Crystal record: Ba2MnIn2O6 (I4/mmm)

The starting structure is that of Tl2Ba2CuO6 (I4/mmm), with Cu replaced by Mn, and Tl replaced by In.

VASP relaxed the atoms and the lattice in PBE+U, with PBE PAW potentials (O, Mn_pv, In_d, Ba_sv_GW), a 520 eV cutoff, Gaussian smearing of 0.05 eV, U = 3.9 eV on Mn d and 6×6×6 k-points along the computed cell's own vectors. r2SCAN was run once at that geometry, with no U, from the same starting spins. The spins are collinear and spin–orbit coupling is left out, so no moment has an orbital part. An atom's moment is the part within a sphere round it, so the atoms' moments needn't add up to the cell's. In a test, such moments on V to Ni lay typically 0.2 to 0.4 μB from measured ordered moments. In a test, a search of spin orders like the one below ended with antiparallel spins for three in four known antiferromagnets, and with parallel ones for seven in eight ferromagnets.

Computing times, on virtual CPUs of a shared Intel Xeon server
Method | k-points | Work | Runs | Total CPU time
PBE+U (VASP) | 6×6×6 | 1 cell of 11 atoms, relaxed | 9 | 3.5 h
r2SCAN (VASP) | 6×6×6 | 1 cell of 11 atoms, fixed geometry | 1 | 23 min
A total includes any relaxation, mostly from another method's geometry, and further runs for band edges, spin states, other properties or references, whose cells and meshes can differ.

A machine-learned potential finds that the relaxed structure, once disturbed, distorts and gains about 108 meV per atom or more. In a metal, r2SCAN tends to overstate moments. The PBE+U formation energy is against the pure elements, each relaxed by the same method but with no U on Mn. It includes the fitted corrections of Wang et al. (2021) that the Materials Project uses: −0.687 eV for each O and −1.668 eV for each Mn. In a test on known compounds, such values lay typically 0.05 eV per atom from measured enthalpies, and over 0.18 in one case of ten. It doesn't show whether the crystal is stable against other compounds.

The crystal is tetragonal, I4/mmm (No. 139), with a = 3.916 Å, c = 23.140 Å. These and the sites are of the conventional cell, and the computed one has 11 atoms.

Element | Site | Position | Spin moment in PBE+U (μB) | Spin moment in r2SCAN (μB)
O | 4e | 0, 0, 0.2090 | 0.00 | 0.00
O | 4e | 0, 0, 0.3859 | 0.01 | 0.01
O | 4c | 0, 1/2, 0 | −0.01 | 0.04
Mn | 2b | 0, 0, 1/2 | 4.15 | 3.98
In | 4e | 0, 0, 0.2982 | 0.00 | 0.01
Ba | 4e | 0, 0, 0.0857 | 0.00 | 0.00

Net spin moment of the 11-atom cell: PBE+U gives 4.34 μB, r2SCAN gives 4.32 μB
Formation energy: PBE+U gives −2.227 eV/atom
Volume: PBE+U gives 16.13 Å³ per atom

In PBE+U the state given has parallel spins, and no gap or one of under 0.1 eV. Its spins started with sizes of 5 μB on Mn. The crystal was first relaxed from a start with parallel spins, and two other patterns of signs were then tried at that geometry. The first state is the one given. The nearest other had antiparallel spins that cancel, and lay within 1 meV per atom of Mn of it, above or below. So small a difference leaves the true order open. The relaxation kept the symmetry of the atoms and their starting spins. Any distortions of under 0.02 Å were then averaged out.